Relaxed structures: YNiIn

In YNiIn, a fraction x of the Y atoms was replaced by Lu. Every composition used one cell of 9 atoms with 3 of these sites, and the atoms and the lattice relaxed.

Y2LuNi3In3 (Amm2), relaxed in PBEsol (VASP):
{"group": "Amm2", "cell": {"a": 3.717, "b": 12.664, "c": 7.327}, "sites": [["In", "2b", 0.5, 0, 0.7435], ["In", "4e", 0.5, 0.1268, 0.1286], ["Lu", "2a", 0, 0, 0.4102], ["Ni", "2a", 0, 0, 0.0019], ["Ni", "4e", 0.5, 0.1643, 0.4992], ["Y", "4d", 0, 0.2054, 0.7945]]}

YLu2Ni3In3 (Amm2), relaxed in PBEsol (VASP):
{"group": "Amm2", "cell": {"a": 3.686, "b": 12.651, "c": 7.287}, "sites": [["In", "2b", 0.5, 0, 0.255], ["In", "4e", 0.5, 0.129, 0.8727], ["Lu", "4d", 0, 0.2049, 0.2048], ["Ni", "2a", 0, 0, 0.0016], ["Ni", "4e", 0.5, 0.1687, 0.4994], ["Y", "2a", 0, 0, 0.5895]]}

LuNiIn (P-62m), relaxed in r2SCAN (VASP):
{"group": "P-62m", "cell": {"a": 7.349, "c": 3.667}, "sites": [["In", "3g", 0, 0.7424, 0.5], ["Lu", "3f", 0, 0.4088, 0], ["Ni", "1a", 0, 0, 0], ["Ni", "2d", "1/3", "2/3", 0.5]]}

LuNiIn (P-62m), relaxed in PBEsol (VASP):
{"group": "P-62m", "cell": {"a": 7.276, "c": 3.65}, "sites": [["In", "3g", 0, 0.7423, 0.5], ["Lu", "3f", 0, 0.4091, 0], ["Ni", "1a", 0, 0, 0], ["Ni", "2d", "1/3", "2/3", 0.5]]}
